Relaxed structures: YOCl

Biaxial strain was applied to YOCl in the (001) plane. Positive strain is tensile. The atoms and the rest of the lattice relaxed, so that the only stress is the imposed one.

YOCl (P4/nmm), -1.5% biaxial strain in the (001) plane, relaxed in PBEsol (VASP):
{"group": "P4/nmm", "origin": 2, "cell": {"a": 3.806, "c": 6.727}, "sites": [["Cl", "2c", 0.25, 0.25, 0.63], ["O", "2a", 0.25, 0.75, 0], ["Y", "2c", 0.25, 0.25, 0.1686]]}

YOCl (P4/nmm), +1.5% biaxial strain in the (001) plane, relaxed in PBEsol (VASP):
{"group": "P4/nmm", "origin": 2, "cell": {"a": 3.922, "c": 6.449}, "sites": [["Cl", "2c", 0.25, 0.25, 0.6247], ["O", "2a", 0.25, 0.75, 0], ["Y", "2c", 0.25, 0.25, 0.1681]]}

YOCl (P4/nmm), +3% biaxial strain in the (001) plane, relaxed in PBEsol (VASP):
{"group": "P4/nmm", "origin": 2, "cell": {"a": 3.979, "c": 6.336}, "sites": [["Cl", "2c", 0.25, 0.25, 0.6229], ["O", "2a", 0.25, 0.75, 0], ["Y", "2c", 0.25, 0.25, 0.1666]]}

YOCl (P4/nmm), +3% biaxial strain in the (001) plane, other dimensions held, relaxed in PBEsol (VASP):
{"group": "P4/nmm", "origin": 2, "cell": {"a": 3.979, "c": 6.574}, "sites": [["Cl", "2c", 0.25, 0.25, 0.6265], ["O", "2a", 0.25, 0.75, 0], ["Y", "2c", 0.25, 0.25, 0.1632]]}
